FeCo3Pd (P21/m)

This crystal was derived from FeCo3Pt (P21/m) by replacing Pt by Pd.

How was it computed?
r2SCAN: meta-GGA DFT (our DFT code), gave the structure
HSE06: hybrid DFT (our DFT code), at the r2SCAN geometry
PBEsol: plane-wave DFT (our DFT code), relaxed for itself

Computing times, on virtual CPUs of a shared AMD EPYC server
Method | k-points | One run
r2SCAN (our DFT code) | 6×9×6 | 2.4 min on 2 CPUs
r2SCAN (VASP) | 6×9×6 | not given
PBEsol (our DFT code) | 6×9×6 | 2.6 min on 1 CPU
mBEEF (VASP) | 6×9×6 | not given
r2SCAN+rVV10 (our DFT code) | 6×9×6 | 83 s on 2 CPUs
HSE06 (our DFT code) | 6×9×6 | 1.9 min on 16 CPUs
PBEsol+DMFT (w2dynamics) | 10×6×6 | not given
One run is the wall time to compute the 10-atom cell from scratch, at fixed geometry with those k-points, plus any analysis of its bands, orbitals and charges, which differs between methods. DMFT's k-points and times are for primitive cells, which can have fewer atoms, and one run covers its bands and all the iterations of its loop.

r2SCAN tends to overstate a metal's moments. HSE06 tends to make a metal's bands too wide and its moments too large, so a GGA is often nearer to measurement. The density of states is a broadened average over interpolated bands, and can be 20% or more from the value at the Fermi level itself. Bulk FeCo3Pd was computed with parallel spins. At its relaxed geometry under PBEsol, the lower of two antiparallel starts ends about 30 meV per magnetic atom higher, and no other order was tried.

Where are the atoms?
data_FeCo3Pd
_symmetry_space_group_name_H-M 'P21/m'
_symmetry_Int_Tables_number 11
_cell_length_a 5.74
_cell_length_b 3.617
_cell_length_c 5.773
_cell_angle_alpha 90
_cell_angle_beta 90.45
_cell_angle_gamma 90
loop_
_atom_site_label
_atom_site_fract_x
_atom_site_fract_y
_atom_site_fract_z
Fe1 0.1758 0.75 0.0496
Co1 0.6362 0.25 0.5402
Co2 0.4544 0.25 0.1557
Co3 0.2678 0.25 0.7556
Pd1 0.0519 0.25 0.3401

What does the calculation predict?
Property | Method and value
Formation energy (eV/atom) | r2SCAN gives −0.004, PBEsol gives 0.049
Spin moment per atom (μB) | r2SCAN gives 1.76, HSE06 gives 1.90, PBEsol gives 1.60
Volume per atom (Å³) | r2SCAN gives 11.98, PBEsol gives 11.56
Density of states at E_F (states/eV per atom) | r2SCAN gives 0.70, HSE06 gives 0.27, PBEsol gives 0.86
Highest phonon at Γ (cm⁻¹) | PBEsol gives 269

It has no band gap in r2SCAN, and the states at the Fermi level are mainly Co d. It has none in HSE06 either. Dynamical mean-field theory (PBEsol+DMFT in w2dynamics; U = 7.3 eV and J = 0.88 eV on Co d; U = 6.6 eV and J = 0.82 eV on Fe d; U = 5.1 eV and J = 0.7 eV on Pd d) describes the paramagnet at 600 K. Such results depend on U and J. The paramagnet is a bad metal, in which d electrons of Fe scatter too strongly to form quasiparticles, so it has no mass enhancement. It has unscreened d moments of up to 2.5 μB.

What is known of its stability?
At 0 K, PBEsol finds no imaginary vibration at the zone centre.